Relaxed structures: Fe3Co2Ni

A uniaxial stress strained Fe3Co2Ni along [010]. Positive strain is tensile. Indices refer to the conventional cell of the ordered crystal (Cmmm). On the cubic axes of the simpler crystal in which Co and Ni aren't told apart, [010] is of the type <110>. The atoms and the rest of the lattice relaxed, so that the only stress is the imposed one.

Fe3Co2Ni (Cmmm), -0.5% uniaxial strain along [010], spin-polarized, relaxed in PBE (VASP):
{"group": "Cmmm", "cell": {"a": 3.884, "b": 11.639, "c": 3.042}, "sites": [["Co", "4j", 0, 0.3357, 0.5], ["Fe", "2b", 0, 0.5, 0], ["Fe", "4i", 0, 0.1678, 0], ["Ni", "2d", 0, 0, 0.5]]}

Fe3Co2Ni (Cmmm), -1% uniaxial strain along [010], spin-polarized, relaxed in PBE (VASP):
{"group": "Cmmm", "cell": {"a": 3.874, "b": 11.58, "c": 3.062}, "sites": [["Co", "4j", 0, 0.3357, 0.5], ["Fe", "2b", 0, 0.5, 0], ["Fe", "4i", 0, 0.1677, 0], ["Ni", "2d", 0, 0, 0.5]]}

Fe3Co2Ni (Cmmm), -1.5% uniaxial strain along [010], spin-polarized, relaxed in PBE (VASP):
{"group": "Cmmm", "cell": {"a": 3.867, "b": 11.522, "c": 3.081}, "sites": [["Co", "4j", 0, 0.3357, 0.5], ["Fe", "2b", 0, 0.5, 0], ["Fe", "4i", 0, 0.1677, 0], ["Ni", "2d", 0, 0, 0.5]]}

Fe3Co2Ni (Cmmm), -1.5% uniaxial strain along [010], other dimensions held, spin-polarized, relaxed in PBE (VASP):
{"group": "Cmmm", "cell": {"a": 3.895, "b": 11.522, "c": 3.022}, "sites": [["Co", "4j", 0, 0.3355, 0.5], ["Fe", "2b", 0, 0.5, 0], ["Fe", "4i", 0, 0.1678, 0], ["Ni", "2d", 0, 0, 0.5]]}
